Relaxed structures: U2Ir2Ga

In U2Ir2Ga, every Ir atom was replaced by Fe, Co, Ru or Rh. Each began in the structure of U2Ir2Ga, and the atoms and the lattice relaxed within its symmetry.

U2Ir2Ga (P4/mbm), spin-polarized, relaxed in LDA (doubtful):
{"group": "P4/mbm", "cell": {"a": 7.295, "c": 3.527}, "sites": [["Ga", "2b", 0, 0, 0.5], ["Ir", "4h", 0.1373, 0.6373, 0.5], ["U", "4g", 0.1705, 0.3295, 0]]}

U2Fe2Ga (P4/mbm), relaxed in LDA:
{"group": "P4/mbm", "cell": {"a": 6.844, "c": 3.307}, "sites": [["Fe", "4h", 0.1401, 0.6401, 0.5], ["Ga", "2b", 0, 0, 0.5], ["U", "4g", 0.1731, 0.3269, 0]]}

U2Co2Ga (P4/mbm), relaxed in PBEsol:
{"group": "P4/mbm", "cell": {"a": 6.992, "c": 3.332}, "sites": [["Co", "4h", 0.1349, 0.6349, 0.5], ["Ga", "2b", 0, 0, 0.5], ["U", "4g", 0.1733, 0.3267, 0]]}

U2Co2Ga (P4/mbm), relaxed in LDA:
{"group": "P4/mbm", "cell": {"a": 6.921, "c": 3.318}, "sites": [["Co", "4h", 0.1361, 0.6361, 0.5], ["Ga", "2b", 0, 0, 0.5], ["U", "4g", 0.1724, 0.3276, 0]]}

U2Ru2Ga (P4/mbm), relaxed in LDA:
{"group": "P4/mbm", "cell": {"a": 7.13, "c": 3.503}, "sites": [["Ga", "2b", 0, 0, 0.5], ["Ru", "4h", 0.1422, 0.6422, 0.5], ["U", "4g", 0.1669, 0.3331, 0]]}

U2Rh2Ga (P4/mbm), spin-polarized, relaxed in LDA (doubtful):
{"group": "P4/mbm", "cell": {"a": 7.142, "c": 3.588}, "sites": [["Ga", "2b", 0, 0, 0.5], ["Rh", "4h", 0.1414, 0.6414, 0.5], ["U", "4g", 0.1673, 0.3327, 0]]}
